Computed properties of LiCu2Pd2In (Imm2)

This crystal was built from MgCu4In (F-43m) by replacing Mg by Li, then making a 1 + 1 superlattice of Cu and Pd (001) planes.

Method
VASP relaxed the cell in r2SCAN, with PBE PAW potentials (Li_sv, Cu, Pd, In_d), a 520 eV cutoff, Gaussian smearing of 0.1 eV. That geometry also served for TM (VASP). A copy was also relaxed with the machine-learned potential PET-MAD-S 1.6.

Computing times, on virtual CPUs of a shared Intel Xeon server
Method | k-points | One run
r2SCAN (VASP) | 10×10×10 | not given
r2SCAN (GPAW) | 10×10×10 | 11 min on 8 CPUs
TM (VASP) | 10×10×10 | not given
PET-MAD-S 1.6 | n/a | under 1 s on 1 CPU
One run is the wall time to compute the 6-atom cell from scratch, at fixed geometry with those k-points, plus any analysis of its bands, orbitals and charges, which differs between methods.

TM is Tao and Mo's meta-GGA, which comes from an expansion of the density matrix. The density of states is a broadened average over interpolated bands, and can be 20% or more from the value at the Fermi level itself.

Properties
Method | Formation energy (eV/atom) | Volume per atom (Å³) | Density of states within 0.4 eV of E_F (states/eV per atom)
r2SCAN | −0.303 | 15.36 | 0.29
PET-MAD-S 1.6 | −0.292 | 15.30 | n/a
TM | n/a | n/a | 0.33

It has no band gap in r2SCAN.

Stability
At 0 K, PET-MAD-S 1.6 finds a vibration that is very soft or unstable.

Structure
data_LiCu2Pd2In
_symmetry_space_group_name_H-M 'Imm2'
_symmetry_Int_Tables_number 44
_cell_length_a 4.804
_cell_length_b 5.519
_cell_length_c 6.951
_cell_angle_alpha 90
_cell_angle_beta 90
_cell_angle_gamma 90
loop_
_atom_site_label
_atom_site_fract_x
_atom_site_fract_y
_atom_site_fract_z
Li1 0 0 0.9956
Pd1 0 0.2494 0.3776
Cu1 0.2507 0 0.6282
In1 0.5 0 0.2428